Monoclinic Be5ZnO6 from first principles

The starting structure is that of BeO (P6_3mc), with 1/6 of the Be replaced by Zn in one ordered arrangement.

VASP relaxed the cell in PBE, with PBE PAW potentials (Be, O, Zn), a 520 eV cutoff, Gaussian smearing of 0.02 eV. That geometry also served for the hybrid HSE06@PBE (GPAW). A copy was also relaxed with the machine-learned potential SevenNet-0+D3(BJ).

Computing times, on virtual CPUs of a shared server
Method | k-points | One run
PBE (VASP) | 9×6×9 | not given
HSE06@PBE (GPAW) | 5×3×5 | 12 min on 4 CPUs
SevenNet-0+D3(BJ) | n/a | under 1 s on 1 CPU
One run is the wall time to compute the 12-atom cell from scratch, at fixed geometry with those k-points, plus any analysis of its bands, orbitals and charges, which differs between methods.

data_Be5ZnO6
_symmetry_space_group_name_H-M 'Cm'
_symmetry_Int_Tables_number 8
_cell_length_a 14.795
_cell_length_b 2.78
_cell_length_c 4.564
_cell_angle_alpha 90
_cell_angle_beta 90.12
_cell_angle_gamma 90
loop_
_atom_site_label
_atom_site_fract_x
_atom_site_fract_y
_atom_site_fract_z
Be1 0.5503 0 0.5117
Be2 0.785 0 0.9941
Be3 0.2272 0 0.5018
Be4 0.4382 0 0.9947
Be5 0.8887 0 0.4954
O1 0.1125 0 0.4315
O2 0.5368 0 0.858
O3 0.7788 0 0.3684
O4 0.2379 0 0.8642
O5 0.4423 0 0.3689
O6 0.8876 0 0.8703
Zn1 0.1146 0 0.0059

Band gap (eV): PBE gives 4.05, HSE06@PBE gives 6.00
Formation energy (eV/atom): PBE gives −2.467, SevenNet-0+D3(BJ) gives −2.524
Volume per atom (Å³): PBE gives 7.82, SevenNet-0+D3(BJ) gives 7.63
Bulk modulus (GPa): SevenNet-0+D3(BJ) gives 196

In PBE the gap is direct; the valence edge is mainly O p; the conduction edge is mainly O s and Zn s.

At 0 K, SevenNet-0+D3(BJ) finds no imaginary vibration in a supercell of 48 atoms.